Tetragonal ZrTi2Pd from first principles

The starting structure is a calculated one from the Alexandria database (agm001116354).

How was it computed?
The geometry is from r2SCAN (our DFT code, 500 eV cutoff) under symmetry constraints. Values from PBEsol (our DFT code) follow a separate relaxation.

Computing times, on virtual CPUs of a shared AMD EPYC server
Method | k-points | One run
r2SCAN (our DFT code) | 12×12×5 | 33 s on 1 CPU
PBEsol (our DFT code) | 12×12×5 | 22 s on 1 CPU
MS-B86bl (VASP) | 12×12×5 | not given
r2SCAN+rVV10 (our DFT code) | 12×12×5 | 17 s on 1 CPU
HSE06 (our DFT code) | 10×10×4 | 62 s on 2 CPUs
HISS (our DFT code) | 10×10×4 | 61 s on 2 CPUs
RPA@r2SCAN (VASP) | n/a | not given
One run is the wall time to compute the 4-atom cell from scratch, at fixed geometry with those k-points, plus any analysis of its bands, orbitals and charges, which differs between methods. The RPA's time for a cell covers about twenty starts of its program, on the primitive cell and several k-meshes, which count as one run.

The plasma energy is the unscreened one, from the bands' slopes on the Fermi surface, which was sampled on a fine grid of its own, and not on the k-mesh. It is not the plasmon's energy, which is shifted by transitions between bands. Among metals that have been measured, Drude fits to optical data mostly come within 10% of such values for simple and noble metals. They are up to about 40% lower for transition metals and their compounds, and lower still for strongly correlated ones. The mean over directions is a root mean square. The resistivity is only the part that phonons cause in a perfect, ordered crystal, by the Boltzmann equation with harmonic phonons and no thermal expansion. In tests, half of 74 compounds measured 1.1 to 2 times r2SCAN's value, or 1.2 to 2.1 times PBEsol's, in part from their defects. A quarter measured more, carbides often several times as much, and a few about a third less than was computed. The mean over directions is the inverse of the mean conductivity, and is near a polycrystal's value.

Where are the atoms?
The crystal is tetragonal (P4/mmm). Its primitive cell in extended XYZ format, in Å:
4
Lattice="3.172 0 0 0 3.172 0 0 0 7.037" pbc="T T T"
Ti 1.586 1.586 1.951
Ti 1.586 1.586 5.086
Zr 0 0 0
Pd 0 0 3.518

What does the calculation predict?
Property | Method and value
Formation energy (eV/atom) | r2SCAN gives −0.288, PBEsol gives −0.307
Volume per atom (Å³) | r2SCAN gives 17.70, PBEsol gives 17.15
Resistivity from phonons at 300 K (mean over directions), in μΩ cm | r2SCAN gives 40.9, PBEsol gives 33.8
Drude plasma energy (mean over directions), in eV | r2SCAN gives 3.84, PBEsol gives 3.94

It has no band gap in r2SCAN, and the states at the Fermi level are mainly Ti d. It has none in HSE06 or HISS either.

What is known of its stability?
At 0 K, r2SCAN finds no imaginary vibration in a supercell of 128 atoms. The RPA's numerical error is about 5 meV per atom in a crystal with a clear gap and 15 in one without, or at times three times that, so it doesn't resolve smaller differences. In RPA@r2SCAN (VASP), at the r2SCAN geometry, this crystal's formation energy from the elements is −0.290 eV/atom.